FeCo3 (C2/c)

The starting structure is that of Co (Fm-3m), with 1/4 of the Co replaced by Fe in one ordered arrangement.

Method
VASP relaxed the cell in PBEsol, with PBE PAW potentials (Fe, Co), a 450 eV cutoff, Gaussian smearing of 0.1 eV. A copy was also relaxed with the machine-learned potential MACE-MPA-0.

Computing times, on virtual CPUs of a shared server
Method | k-points | One run
PBEsol (VASP) | 8×8×9 | 3.4 min on 8 CPUs
MACE-MPA-0 | n/a | under 1 s on 1 CPU
One run is the wall time to compute the 8-atom cell from scratch, at fixed geometry with those k-points, plus any analysis of its bands, orbitals and charges, which differs between methods.

The density of states is a broadened average over interpolated bands, and can be 20% or more from the value at the Fermi level itself. The spins were started parallel, and another order may lie lower.

Structure
The crystal is monoclinic (C2/c). Its primitive cell in POSCAR format:
FeCo3
1.0
4.2636 -2.4627 -0.0068
4.2636 2.4627 -0.0068
-1.4276 0 4.0365
Fe Co
2 6
Direct
0.6287 0.3713 0.75
0.3713 0.6287 0.25
0.6274 0.8763 0.7565
0.1227 0.8773 0.75
0.8773 0.1227 0.25
0.1237 0.3726 0.7435
0.8763 0.6274 0.2565
0.3726 0.1237 0.2435

Properties
Property | Method and value
Formation energy (eV/atom) | PBEsol gives 0.029, MACE-MPA-0 gives 0.026
Spin moment per atom (μB) | PBEsol gives 1.81
Volume per atom (Å³) | PBEsol gives 10.59, MACE-MPA-0 gives 11.24
Bulk modulus (GPa) | MACE-MPA-0 gives 160
Density of states at E_F (states/eV per atom) | PBEsol gives 0.96

It has no band gap in PBEsol, and the states at the Fermi level are mainly Co d.

Stability
At 0 K, MACE-MPA-0 finds no imaginary vibration in a supercell of 64 atoms. In PBEsol it is unstable against its elements.